Relaxed structures: Mg5MnS6

In Mg5MnS6, every Mn atom was replaced by Fe or Co. Each began in the structure of Mg5MnS6, and the atoms and the lattice relaxed within its symmetry.

Mg5MnS6 (C2/m), spin-polarized, relaxed in r2SCAN (VASP):
{"group": "C2/m", "cell": {"a": 6.36, "b": 11.018, "c": 6.36, "beta": 109.47}, "sites": [["Mg", "2a", 0, 0, 0], ["Mg", "4g", 0, 0.3337, 0], ["Mg", "4h", 0, 0.1668, 0.5], ["Mn", "2d", 0, 0.5, 0.5], ["S", "4i", 0.2497, 0, 0.7501], ["S", "8j", 0.2499, 0.1668, 0.2501]]}

Mg5MnS6 (C2/m), spin-polarized, relaxed in PBEsol (GPAW):
{"group": "C2/m", "cell": {"a": 6.332, "b": 10.968, "c": 6.331, "beta": 109.47}, "sites": [["Mg", "2a", 0, 0, 0], ["Mg", "4g", 0, 0.3335, 0], ["Mg", "4h", 0, 0.1667, 0.5], ["Mn", "2d", 0, 0.5, 0.5], ["S", "4i", 0.2484, 0.5, 0.2518], ["S", "8j", 0.2485, 0.3343, 0.7486]]}

Mg5FeS6 (C2/m), spin-polarized, relaxed in PBEsol (GPAW):
{"group": "C2/m", "cell": {"a": 6.296, "b": 10.906, "c": 6.294, "beta": 109.48}, "sites": [["Fe", "2d", 0, 0.5, 0.5], ["Mg", "2a", 0, 0, 0], ["Mg", "4g", 0, 0.3327, 0], ["Mg", "4h", 0, 0.1665, 0.5], ["S", "4i", 0.2441, 0.5, 0.2556], ["S", "8j", 0.2453, 0.3367, 0.7461]]}

Mg5CoS6 (C2/m), spin-polarized, relaxed in PBEsol (GPAW):
{"group": "C2/m", "cell": {"a": 6.273, "b": 10.862, "c": 6.27, "beta": 109.53}, "sites": [["Co", "2d", 0, 0.5, 0.5], ["Mg", "2a", 0, 0, 0], ["Mg", "4g", 0, 0.3328, 0], ["Mg", "4h", 0, 0.1664, 0.5], ["S", "4i", 0.2409, 0.5, 0.2591], ["S", "8j", 0.2424, 0.3388, 0.7441]]}
